Trigonal Lu3InS6 from first principles

Lu3InS6 was built from Sc3InS6 (R3) by replacing Sc by Y, then replacing Y by Lu.

How was it computed?
We optimised the atoms and lattice with plane-wave r2SCAN in our DFT code, keeping the symmetry. We then ran the hybrid HSE06 (our DFT code) on the result. For comparison we relaxed it with PBEsol (our DFT code).

Computing times, on virtual CPUs of a shared AMD EPYC server
Method | k-points | One run
r2SCAN (our DFT code) | 4×4×4 | 41 s on 1 CPU
PBEsol (our DFT code) | 4×4×4 | 26 s on 1 CPU
r2SCAN+D3(BJ) (our DFT code) | 4×4×4 | 35 s on 1 CPU
SCAN+rVV10 (VASP) | 4×4×4 | not given
r2SCANh (VASP) | 3×3×3 | not given
HSE06 (our DFT code) | 3×3×3 | 64 s on 1 CPU
One run is the wall time to compute the 10-atom cell from scratch, at fixed geometry with those k-points, plus any analysis of its bands, orbitals and charges, which differs between methods.

The formation energy's elemental references include the S8 molecule.

Where are the atoms?
The crystal is trigonal (R3). Its primitive cell in POSCAR format:
Lu3InS6
1.0
3.3468 1.9323 6.0255
-3.3468 1.9323 6.0255
0 -3.8646 6.0255
S Lu In
6 3 1
Direct
0.0967 0.7029 0.4036
0.7029 0.4036 0.0967
0.4036 0.0967 0.7029
0.207 0.595 0.9055
0.595 0.9055 0.207
0.9055 0.207 0.595
0.0019 0.0019 0.0019
0.8022 0.8022 0.8022
0.4992 0.4992 0.4992
0.2994 0.2994 0.2994

Lu has 6 S at 2.63 to 2.74 Å; In has 6 S at 2.58 to 2.74 Å.

What is known of its stability?
At 0 K, r2SCAN finds no imaginary vibration at the zone centre.

What does the calculation predict?
Band gap (eV): r2SCAN gives 2.24, HSE06 gives 2.82, PBEsol gives 1.74
Formation energy (eV/atom): r2SCAN gives −1.930, PBEsol gives −1.661
Volume per atom (Å³): r2SCAN gives 23.38, PBEsol gives 22.84
Mean static permittivity: r2SCAN gives 16.5, PBEsol gives 18.0
Bulk modulus (GPa): PBEsol gives 80
Harmonic-mean electron mass (m_e): r2SCAN gives 0.781, PBEsol gives 0.719

In r2SCAN the gap is indirect; the valence edge is mainly S p; the conduction edge is mainly Lu d and In s.